Relaxed structures: ZnO

In ZnO, one O atom in 16 was replaced by N, F or P. All runs used one cell of 32 atoms, in which the atoms and the lattice relaxed.

ZnO (P42/mnm), relaxed in PBEsol (Quantum ESPRESSO):
{"group": "P4_2/mnm", "cell": {"a": 5.513, "c": 3.245}, "sites": [["O", "4g", 0.182, 0.182, 0.5], ["Zn", "4f", 0.1822, 0.8178, 0.5]]}

N substituting for O in ZnO (P42/mnm), 1 in 16, spin-polarized, relaxed in PBEsol (Quantum ESPRESSO):
{"group": "Imm2", "cell": {"a": 7.802, "b": 13.029, "c": 7.748}, "sites": [["N", "2b", 0, 0.5, 0.1869], ["O", "2a", 0, 0, 0.1772], ["O", "2a", 0, 0, 0.8149], ["O", "2b", 0, 0.5, 0.822], ["O", "4d", 0, 0.2484, 0.1821], ["O", "4d", 0, 0.2497, 0.8175], ["O", "8e", 0.1815, 0.3744, 0.5012], ["O", "8e", 0.1818, 0.1249, 0.497], ["Zn", "4c", 0.1814, 0.5, 0.0133], ["Zn", "4c", 0.1842, 0, 0.996], ["Zn", "4d", 0, 0.1232, 0.3152], ["Zn", "4d", 0, 0.1255, 0.6802], ["Zn", "4d", 0, 0.3749, 0.3139], ["Zn", "4d", 0, 0.3757, 0.6846], ["Zn", "8e", 0.1829, 0.2503, 0.0001]]}

F substituting for O in ZnO (P42/mnm), 1 in 16, relaxed in PBEsol (Quantum ESPRESSO):
{"group": "Imm2", "cell": {"a": 7.85, "b": 13.038, "c": 7.856}, "sites": [["F", "2a", 0, 0, 0.1879], ["O", "2a", 0, 0, 0.8226], ["O", "2b", 0, 0.5, 0.1837], ["O", "2b", 0, 0.5, 0.8189], ["O", "4d", 0, 0.25, 0.1797], ["O", "4d", 0, 0.2505, 0.8189], ["O", "8e", 0.1816, 0.3741, 0.5007], ["O", "8e", 0.1816, 0.1242, 0.5024], ["Zn", "4c", 0.1803, 0.5, 0], ["Zn", "4c", 0.1959, 0, 0.9762], ["Zn", "4d", 0, 0.1261, 0.6843], ["Zn", "4d", 0, 0.1355, 0.3297], ["Zn", "4d", 0, 0.3744, 0.3175], ["Zn", "4d", 0, 0.3754, 0.6832], ["Zn", "8e", 0.1816, 0.2507, 0.9989]]}

P substituting for O in ZnO (P42/mnm), 1 in 16, spin-polarized, relaxed in PBEsol (Quantum ESPRESSO):
{"group": "Imm2", "cell": {"a": 7.747, "b": 13.174, "c": 7.983}, "sites": [["O", "2a", 0, 0, 0.8045], ["O", "2b", 0, 0.5, 0.1712], ["O", "2b", 0, 0.5, 0.8141], ["O", "4d", 0, 0.2537, 0.8185], ["O", "4d", 0, 0.2542, 0.1829], ["O", "8e", 0.1778, 0.3748, 0.4905], ["O", "8e", 0.1872, 0.1294, 0.5145], ["P", "2a", 0, 0, 0.1992], ["Zn", "4c", 0.188, 0.5, 0.9919], ["Zn", "4c", 0.1897, 0, 0.9794], ["Zn", "4d", 0, 0.1288, 0.6889], ["Zn", "4d", 0, 0.1439, 0.3423], ["Zn", "4d", 0, 0.3764, 0.6779], ["Zn", "4d", 0, 0.3793, 0.3079], ["Zn", "8e", 0.1793, 0.2465, 0.0029]]}
